Tetragonal MgCd4Se5 from first principles

The starting structure is that of MgHg4Te5 (I-4m2), with Hg replaced by Cd and Te replaced by Se.

How was it computed?
Quantum ESPRESSO relaxed the cell in PBEsol, with GBRV 1.5 ultrasoft PBEsol pseudopotentials, cutoffs of 45 Ry for the orbitals and 360 Ry for the density, and Gaussian smearing of 0.02 eV. A copy was also relaxed with the machine-learned potential MACE-MPA-0.

Computing times, on virtual CPUs of a shared server
Method | k-points | One run
PBEsol (Quantum ESPRESSO) | 6×6×6 | 2.5 min on 8 CPUs
MACE-MPA-0 | n/a | under 1 s on 1 CPU
One run is the wall time to compute the 10-atom cell from scratch, at fixed geometry with those k-points, plus any analysis of its bands, orbitals and charges, which differs between methods.

What does the calculation predict?
Property | PBEsol | MACE-MPA-0
Band gap (eV) | 0.78 | n/a
Formation energy (eV/atom) | −0.686 | −0.758
Volume per atom (Å³) | 27.79 | 29.62
Bulk modulus (GPa) | n/a | 40
Shear modulus (GPa) | n/a | 14
Highest TO phonon at Γ (cm⁻¹) | n/a | 275

In PBEsol the gap is direct; the valence edge is mainly Se p; the conduction edge is mainly Cd s and Se s. Local-orbital PBE+D3(BJ) in the program SIESTA disagrees on the band gap, giving 1.08 eV.

What is known of its stability?
At 0 K, PBEsol in the program VASP finds no imaginary vibration at the zone centre.

Where are the atoms?
The crystal is tetragonal (I-4m2). Its primitive cell in POSCAR format:
MgCd4Se5
1.0
0 -4.2931 0
-4.2931 0 0
2.1466 -2.1466 -15.0804
Mg Se Cd
1 5 4
Direct
0.5 0.5 0
0.25 0.25 0.5
0.6487 0.8513 0.7027
0.0471 0.4529 0.9058
0.4529 0.0471 0.0942
0.8513 0.6487 0.2973
0.902 0.098 0.1959
0.3007 0.6993 0.3986
0.6993 0.3007 0.6014
0.098 0.902 0.8041

Mg has 4 Se at 2.57 Å; Cd has 4 Se at 2.63 to 2.64 Å.